Crystal record: LaCa4Mg (P4/mmm)

This crystal was derived from SrCa4Mg (P4/mmm) by replacing Sr by La.

r2SCAN: meta-GGA DFT, gave the structure
PBEsol: plane-wave DFT, relaxed for itself

Computing times, on virtual CPUs of a shared AMD EPYC server
Method | k-points | One run
r2SCAN | 9×9×3 | 35 s on 1 CPU
PBEsol | 9×9×3 | 33 s on 1 CPU
HSE06 | 7×7×3 | 51 s on 4 CPUs
One run is the wall time to compute the 6-atom cell from scratch, at fixed geometry with those k-points, plus any analysis of its bands, orbitals and charges, which differs between methods.

The plasma energy is the unscreened one, from the bands' slopes on the Fermi surface, which was sampled on a fine grid of its own, and not on the k-mesh. It is not the plasmon's energy, which is shifted by transitions between bands. Among metals that have been measured, Drude fits to optical data mostly come within 10% of such values for simple and noble metals. They are up to about 40% lower for transition metals and their compounds, and lower still for strongly correlated ones. The mean over directions is a root mean square. The resistivity is only the part that phonons cause in a perfect, ordered crystal, by the Boltzmann equation with harmonic phonons and no thermal expansion. In tests, half of 74 compounds measured 1.1 to 2 times r2SCAN's value, or 1.2 to 2.1 times PBEsol's, in part from their defects. A quarter measured more, carbides often several times as much, and a few about a third less than was computed. The mean over directions is the inverse of the mean conductivity, and is near a polycrystal's value.

Property | Method and value
Formation energy (eV/atom) | r2SCAN gives 0.021, PBEsol gives 0.026
Volume per atom (Å³) | r2SCAN gives 38.56, PBEsol gives 36.19
Resistivity from phonons at 300 K (mean over directions), in μΩ cm | PBEsol gives 73.6
Drude plasma energy (mean over directions), in eV | r2SCAN gives 3.09, PBEsol gives 2.89

It has no band gap in r2SCAN. It has none in HSE06 either.

At 0 K, PBEsol finds no imaginary vibration in a supercell of 192 atoms. In r2SCAN it is unstable against its elements.

Tetragonal, P4/mmm (No. 123), with a = 3.808 Å, c = 15.956 Å
Mg 1d (1/2, 1/2, 1/2)
Ca 2g (0, 0, 0.3668), 2h (1/2, 1/2, 0.1807)
La 1a (0, 0, 0)